Relaxed structures: ZrMoAl6

In ZrMoAl6, one Zr atom in 4 was replaced by Y, Nb or Hf. All runs used one cell of 32 atoms, in which the atoms and the lattice relaxed.

ZrMoAl6 (P4/mmm), relaxed in r2SCAN (our DFT code):
{"group": "P4/mmm", "cell": {"a": 3.857, "c": 8.614}, "sites": [["Al", "1b", 0, 0, 0.5], ["Al", "1c", 0.5, 0.5, 0], ["Al", "4i", 0, 0.5, 0.2567], ["Mo", "1d", 0.5, 0.5, 0.5], ["Zr", "1a", 0, 0, 0]]}

ZrMoAl6 (P4/mmm), relaxed in PBEsol (our DFT code):
{"group": "P4/mmm", "cell": {"a": 3.846, "c": 8.604}, "sites": [["Al", "1b", 0, 0, 0.5], ["Al", "1c", 0.5, 0.5, 0], ["Al", "4i", 0, 0.5, 0.2567], ["Mo", "1d", 0.5, 0.5, 0.5], ["Zr", "1a", 0, 0, 0]]}

ZrMoAl6 (P4/mmm), relaxed in r2SCAN-L (VASP):
{"group": "P4/mmm", "cell": {"a": 3.847, "c": 8.596}, "sites": [["Al", "1b", 0, 0, 0.5], ["Al", "1c", 0.5, 0.5, 0], ["Al", "4i", 0, 0.5, 0.2563], ["Mo", "1d", 0.5, 0.5, 0.5], ["Zr", "1a", 0, 0, 0]]}

ZrMoAl6 (P4/mmm), relaxed in r2SCAN+SOC (our DFT code):
{"group": "P4/mmm", "cell": {"a": 3.857, "c": 8.612}, "sites": [["Al", "1b", 0, 0, 0.5], ["Al", "1c", 0.5, 0.5, 0], ["Al", "4i", 0, 0.5, 0.2565], ["Mo", "1d", 0.5, 0.5, 0.5], ["Zr", "1a", 0, 0, 0]]}

ZrMoAl6 (P4/mmm), relaxed in HSE06 (our DFT code):
{"group": "P4/mmm", "cell": {"a": 3.85, "c": 8.62}, "sites": [["Al", "1b", 0, 0, 0.5], ["Al", "1c", 0.5, 0.5, 0], ["Al", "4i", 0, 0.5, 0.2554], ["Mo", "1d", 0.5, 0.5, 0.5], ["Zr", "1a", 0, 0, 0]]}

Y substituting for Zr in ZrMoAl6 (P4/mmm), 1 in 4, relaxed in r2SCAN (our DFT code):
{"group": "I4/mmm", "cell": {"a": 7.746, "c": 17.339}, "sites": [["Al", "4d", 0, 0.5, 0.25], ["Al", "4e", 0, 0, 0.2474], ["Al", "8h", 0.2467, 0.2467, 0.5], ["Al", "16n", 0, 0.2484, 0.371], ["Al", "16n", 0, 0.2531, 0.1299], ["Mo", "8f", 0.25, 0.25, 0.25], ["Y", "2a", 0, 0, 0], ["Zr", "2b", 0, 0, 0.5], ["Zr", "4c", 0, 0.5, 0]]}

Y substituting for Zr in ZrMoAl6 (P4/mmm), 1 in 4, relaxed in PBEsol (our DFT code):
{"group": "I4/mmm", "cell": {"a": 7.724, "c": 17.308}, "sites": [["Al", "4d", 0, 0.5, 0.25], ["Al", "4e", 0, 0, 0.2478], ["Al", "8h", 0.2469, 0.2469, 0.5], ["Al", "16n", 0, 0.2485, 0.3711], ["Al", "16n", 0, 0.253, 0.1298], ["Mo", "8f", 0.25, 0.25, 0.25], ["Y", "2a", 0, 0, 0], ["Zr", "2b", 0, 0, 0.5], ["Zr", "4c", 0, 0.5, 0]]}

Y substituting for Zr in ZrMoAl6 (P4/mmm), 1 in 4, relaxed in r2SCAN-L (VASP):
{"group": "I4/mmm", "cell": {"a": 7.728, "c": 17.297}, "sites": [["Al", "4d", 0, 0.5, 0.25], ["Al", "4e", 0, 0, 0.2479], ["Al", "8h", 0.2468, 0.2468, 0.5], ["Al", "16n", 0, 0.2486, 0.3711], ["Al", "16n", 0, 0.2529, 0.1302], ["Mo", "8f", 0.25, 0.25, 0.25], ["Y", "2a", 0, 0, 0], ["Zr", "2b", 0, 0, 0.5], ["Zr", "4c", 0, 0.5, 0]]}

Y substituting for Zr in ZrMoAl6 (P4/mmm), 1 in 4, relaxed in r2SCAN+SOC (our DFT code):
{"group": "I4/mmm", "cell": {"a": 7.746, "c": 17.337}, "sites": [["Al", "4d", 0, 0.5, 0.25], ["Al", "4e", 0, 0, 0.2473], ["Al", "8h", 0.2467, 0.2467, 0.5], ["Al", "16n", 0, 0.2484, 0.3711], ["Al", "16n", 0, 0.2531, 0.1299], ["Mo", "8f", 0.25, 0.25, 0.25], ["Y", "2a", 0, 0, 0], ["Zr", "2b", 0, 0, 0.5], ["Zr", "4c", 0, 0.5, 0]]}

Y substituting for Zr in ZrMoAl6 (P4/mmm), 1 in 4, relaxed in HSE06 (our DFT code):
{"group": "I4/mmm", "cell": {"a": 7.73, "c": 17.364}, "sites": [["Al", "4d", 0, 0.5, 0.25], ["Al", "4e", 0, 0, 0.2469], ["Al", "8h", 0.2467, 0.2467, 0.5], ["Al", "16n", 0, 0.2483, 0.3715], ["Al", "16n", 0, 0.2532, 0.1295], ["Mo", "8f", 0.25, 0.25, 0.25], ["Y", "2a", 0, 0, 0], ["Zr", "2b", 0, 0, 0.5], ["Zr", "4c", 0, 0.5, 0]]}

Nb substituting for Zr in ZrMoAl6 (P4/mmm), 1 in 4, relaxed in r2SCAN (our DFT code):
{"group": "I4/mmm", "cell": {"a": 7.692, "c": 17.112}, "sites": [["Al", "4d", 0, 0.5, 0.25], ["Al", "4e", 0, 0, 0.2519], ["Al", "8h", 0.2472, 0.2472, 0], ["Al", "16n", 0, 0.2484, 0.1274], ["Al", "16n", 0, 0.2509, 0.3724], ["Mo", "8f", 0.25, 0.25, 0.25], ["Nb", "2a", 0, 0, 0], ["Zr", "2b", 0, 0, 0.5], ["Zr", "4c", 0, 0.5, 0]]}

Nb substituting for Zr in ZrMoAl6 (P4/mmm), 1 in 4, relaxed in PBEsol (our DFT code):
{"group": "I4/mmm", "cell": {"a": 7.671, "c": 17.096}, "sites": [["Al", "4d", 0, 0.5, 0.25], ["Al", "4e", 0, 0, 0.2516], ["Al", "8h", 0.2473, 0.2473, 0], ["Al", "16n", 0, 0.2485, 0.1273], ["Al", "16n", 0, 0.2508, 0.3723], ["Mo", "8f", 0.25, 0.25, 0.25], ["Nb", "2a", 0, 0, 0], ["Zr", "2b", 0, 0, 0.5], ["Zr", "4c", 0, 0.5, 0]]}

Nb substituting for Zr in ZrMoAl6 (P4/mmm), 1 in 4, relaxed in r2SCAN-L (VASP):
{"group": "I4/mmm", "cell": {"a": 7.673, "c": 17.081}, "sites": [["Al", "4d", 0, 0.5, 0.25], ["Al", "4e", 0, 0, 0.2514], ["Al", "8h", 0.2474, 0.2474, 0], ["Al", "16n", 0, 0.2486, 0.1271], ["Al", "16n", 0, 0.2507, 0.3725], ["Mo", "8f", 0.25, 0.25, 0.25], ["Nb", "2a", 0, 0, 0], ["Zr", "2b", 0, 0, 0.5], ["Zr", "4c", 0, 0.5, 0]]}

Nb substituting for Zr in ZrMoAl6 (P4/mmm), 1 in 4, relaxed in r2SCAN+SOC (our DFT code):
{"group": "I4/mmm", "cell": {"a": 7.692, "c": 17.11}, "sites": [["Al", "4d", 0, 0.5, 0.25], ["Al", "4e", 0, 0, 0.2519], ["Al", "8h", 0.2472, 0.2472, 0], ["Al", "16n", 0, 0.2484, 0.1273], ["Al", "16n", 0, 0.2509, 0.3724], ["Mo", "8f", 0.25, 0.25, 0.25], ["Nb", "2a", 0, 0, 0], ["Zr", "2b", 0, 0, 0.5], ["Zr", "4c", 0, 0.5, 0]]}

Nb substituting for Zr in ZrMoAl6 (P4/mmm), 1 in 4, relaxed in HSE06 (our DFT code):
{"group": "I4/mmm", "cell": {"a": 7.678, "c": 17.123}, "sites": [["Al", "4d", 0, 0.5, 0.25], ["Al", "4e", 0, 0, 0.2521], ["Al", "8h", 0.2472, 0.2472, 0], ["Al", "16n", 0, 0.2485, 0.127], ["Al", "16n", 0, 0.2508, 0.3731], ["Mo", "8f", 0.25, 0.25, 0.25], ["Nb", "2a", 0, 0, 0], ["Zr", "2b", 0, 0, 0.5], ["Zr", "4c", 0, 0.5, 0]]}

Hf substituting for Zr in ZrMoAl6 (P4/mmm), 1 in 4, relaxed in r2SCAN (our DFT code):
{"group": "I4/mmm", "cell": {"a": 7.708, "c": 17.198}, "sites": [["Al", "4d", 0, 0.5, 0.25], ["Al", "4e", 0, 0, 0.2504], ["Al", "8h", 0.2496, 0.2496, 0], ["Al", "16n", 0, 0.2493, 0.128], ["Al", "16n", 0, 0.2502, 0.3717], ["Hf", "2a", 0, 0, 0], ["Mo", "8f", 0.25, 0.25, 0.25], ["Zr", "2b", 0, 0, 0.5], ["Zr", "4c", 0, 0.5, 0]]}

Hf substituting for Zr in ZrMoAl6 (P4/mmm), 1 in 4, relaxed in PBEsol (our DFT code):
{"group": "I4/mmm", "cell": {"a": 7.689, "c": 17.175}, "sites": [["Al", "4d", 0, 0.5, 0.25], ["Al", "4e", 0, 0, 0.2503], ["Al", "8h", 0.2497, 0.2497, 0], ["Al", "16n", 0, 0.2494, 0.1281], ["Al", "16n", 0, 0.2502, 0.3717], ["Hf", "2a", 0, 0, 0], ["Mo", "8f", 0.25, 0.25, 0.25], ["Zr", "2b", 0, 0, 0.5], ["Zr", "4c", 0, 0.5, 0]]}

Hf substituting for Zr in ZrMoAl6 (P4/mmm), 1 in 4, relaxed in r2SCAN-L (VASP):
{"group": "I4/mmm", "cell": {"a": 7.69, "c": 17.162}, "sites": [["Al", "4d", 0, 0.5, 0.25], ["Al", "4e", 0, 0, 0.2503], ["Al", "8h", 0.2497, 0.2497, 0], ["Al", "16n", 0, 0.2494, 0.1278], ["Al", "16n", 0, 0.2502, 0.3719], ["Hf", "2a", 0, 0, 0], ["Mo", "8f", 0.25, 0.25, 0.25], ["Zr", "2b", 0, 0, 0.5], ["Zr", "4c", 0, 0.5, 0]]}

Hf substituting for Zr in ZrMoAl6 (P4/mmm), 1 in 4, relaxed in r2SCAN+SOC (our DFT code):
{"group": "I4/mmm", "cell": {"a": 7.708, "c": 17.192}, "sites": [["Al", "4d", 0, 0.5, 0.25], ["Al", "4e", 0, 0, 0.2504], ["Al", "8h", 0.2495, 0.2495, 0], ["Al", "16n", 0, 0.2493, 0.1279], ["Al", "16n", 0, 0.2502, 0.3718], ["Hf", "2a", 0, 0, 0], ["Mo", "8f", 0.25, 0.25, 0.25], ["Zr", "2b", 0, 0, 0.5], ["Zr", "4c", 0, 0.5, 0]]}

Hf substituting for Zr in ZrMoAl6 (P4/mmm), 1 in 4, relaxed in HSE06 (our DFT code):
{"group": "I4/mmm", "cell": {"a": 7.696, "c": 17.216}, "sites": [["Al", "4d", 0, 0.5, 0.25], ["Al", "4e", 0, 0, 0.2503], ["Al", "8h", 0.2499, 0.2499, 0], ["Al", "16n", 0, 0.2495, 0.1275], ["Al", "16n", 0, 0.2502, 0.3724], ["Hf", "2a", 0, 0, 0], ["Mo", "8f", 0.25, 0.25, 0.25], ["Zr", "2b", 0, 0, 0.5], ["Zr", "4c", 0, 0.5, 0]]}
